Hexagonal Li2TaNbP2Cl2 from first principles

This crystal was modelled from LiNbNCl (P-6m2; itself made from NaNbO2 by substitution) by making a 3 + 3 superlattice of Nb and Ta (0001) planes (on the ordered crystal's own axes), then replacing N by P.

Structure relaxed by PBE+D3(BJ) in a DFT program. Also run on that structure: r2SCAN+D3(BJ)+SOC.

Computing times, on virtual CPUs of a shared Intel Xeon (Granite Rapids) server
Method | k-points | One run
PBE+D3(BJ) | 10×10×1 | 2.4 min on 1 CPU
r2SCAN+D3(BJ)+SOC | 10×10×1 | 19 min on 2 CPUs
One run is the wall time to compute the 24-atom cell from scratch, at fixed geometry with those k-points, plus any analysis of its bands, orbitals and charges, which differs between methods.

A machine-learned potential finds that this structure, once disturbed, distorts and gains at least 107 meV per atom. The density of states is a broadened average over interpolated bands, and can be 20% or more from the value at the Fermi level itself. The formation energy's elemental references include orthorhombic P.

Hexagonal, P-6m2 (No. 187), with a = 3.333 Å, c = 40.733 Å
Li 2h (1/3, 2/3, 0.0962), 2h (1/3, 2/3, 0.2417), 2h (1/3, 2/3, 0.4282)
P 2g (0, 0, 0.1290), 2g (0, 0, 0.2071), 2g (0, 0, 0.4609)
Cl 2i (2/3, 1/3, 0.2891), 2i (2/3, 1/3, 0.0440), 2i (2/3, 1/3, 0.3768)
Ta 2i (2/3, 1/3, 0.1683), 1a (0, 0, 0)
Nb 1f (2/3, 1/3, 1/2), 2g (0, 0, 0.3349)

Property | Method and value
Formation energy (eV/atom) | PBE+D3(BJ) gives −0.689
Volume per atom (Å³) | PBE+D3(BJ) gives 16.33
Density of states within 0.4 eV of E_F (states/eV per atom) | PBE+D3(BJ) gives 0.58, r2SCAN+D3(BJ)+SOC gives 0.48

It has no band gap in PBE+D3(BJ), and the states at the Fermi level are mainly Nb d and Ta d.